Relaxed structures: Co2NiSi6

The Co and Ni atoms of Co2NiSi6 were arranged in different patterns on the sites that they share. All patterns used one cell of 18 atoms with 6 of these sites, and the atoms and the lattice relaxed.

Co2NiSi6 (Fmmm), relaxed in PBE (VASP):
{"group": "Fmmm", "cell": {"a": 5.367, "b": 5.369, "c": 16.154}, "sites": [["Co", "8i", 0, 0, 0.1658], ["Ni", "4b", 0, 0, 0.5], ["Si", "8f", 0.25, 0.25, 0.25], ["Si", "16j", 0.25, 0.25, 0.0852]]}

Co2NiSi6 (Cmcm), relaxed in PBE (VASP):
{"group": "Cmcm", "cell": {"a": 5.372, "b": 16.129, "c": 5.371}, "sites": [["Co", "4c", 0, 0.2497, 0.75], ["Co", "4c", 0, 0.4171, 0.25], ["Ni", "4c", 0, 0.083, 0.25], ["Si", "8e", 0.2462, 0.5, 0], ["Si", "16h", 0.2476, 0.3324, 0.002]]}

Co2NiSi6 (Cmmm), relaxed in PBE (VASP):
{"group": "Cmmm", "cell": {"a": 5.373, "b": 16.136, "c": 5.367}, "sites": [["Co", "2a", 0, 0, 0], ["Co", "2c", 0, 0.5, 0.5], ["Co", "4i", 0, 0.3328, 0], ["Ni", "4j", 0, 0.1669, 0.5], ["Si", "8m", 0.25, 0.25, 0.2463], ["Si", "16r", 0.2479, 0.4176, 0.2479]]}
